Relaxed structures: In3Al2P5

In In3Al2P5, one P atom in 15 (site 4 of 5) was replaced by Ge or Sb. All runs used one cell of 30 atoms, in which the atoms and the lattice relaxed.

Ge substituting for P (site 4 of 5) in In3Al2P5 (Cm), 1 in 15, relaxed in PBE (VASP):
30
Lattice="-6.1205 -3.5357 0.0005 -6.1188 3.5327 0.001 2.0417 -1.1788 -16.8489" pbc="T T T"
In -6.131 -1.188 -16.802
In -2.038 -1.164 -16.803
In -4.064 2.346 -16.811
P -6.125 -1.182 -14.236
P -2.04 -1.173 -14.237
P -4.075 2.353 -14.247
In -4.08 -2.361 -13.306
In -6.116 1.178 -13.305
In -2.043 1.18 -13.291
P -4.079 -2.368 -10.722
P -6.109 1.18 -10.721
P -2.046 1.181 -10.712
Al -8.144 0.006 -10.008
Al -4.079 -0.018 -10.009
Al -0.01 0.006 -10.009
P -8.138 0.008 -7.622
P -4.077 -0.024 -7.623
P -0.015 0.009 -7.623
Al -4.076 2.353 -6.98
Al -6.117 -1.181 -6.864
Al -2.037 -1.18 -6.865
P -6.12 -1.181 -4.461
P -2.039 -1.178 -4.461
Ge -4.081 2.356 -4.54
In -4.078 -2.353 -3.464
In -6.121 1.172 -3.464
In -2.036 1.175 -3.464
P -4.08 -2.336 -0.9
P -6.137 1.165 -0.899
P -2.025 1.169 -0.9

Sb substituting for P (site 4 of 5) in In3Al2P5 (Cm), 1 in 15, relaxed in PBE (VASP):
30
Lattice="-6.1661 -3.5607 0 -6.1655 3.5597 0 2.0553 -1.1866 -16.8394" pbc="T T T"
In -6.174 -1.193 -16.792
In -2.055 -1.177 -16.792
In -4.101 2.368 -16.801
P -6.174 -1.191 -14.223
P -2.056 -1.178 -14.223
P -4.103 2.369 -14.234
In -4.111 -2.378 -13.314
In -6.163 1.189 -13.314
In -2.059 1.189 -13.291
P -4.111 -2.385 -10.724
P -6.156 1.191 -10.724
P -2.064 1.192 -10.709
Al -8.205 0.01 -10.021
Al -4.112 -0.02 -10.021
Al -0.014 0.008 -10.021
P -8.201 0.011 -7.632
P -4.111 -0.023 -7.632
P -0.018 0.01 -7.632
Al -4.109 2.373 -7.051
Al -6.165 -1.188 -6.873
Al -2.055 -1.187 -6.873
P -6.167 -1.188 -4.48
P -2.055 -1.186 -4.48
Sb -4.111 2.374 -4.437
In -4.11 -2.201 -3.434
In -6.315 1.099 -3.434
In -1.907 1.101 -3.433
P -4.109 -2.35 -0.874
P -6.186 1.173 -0.874
P -2.036 1.175 -0.874
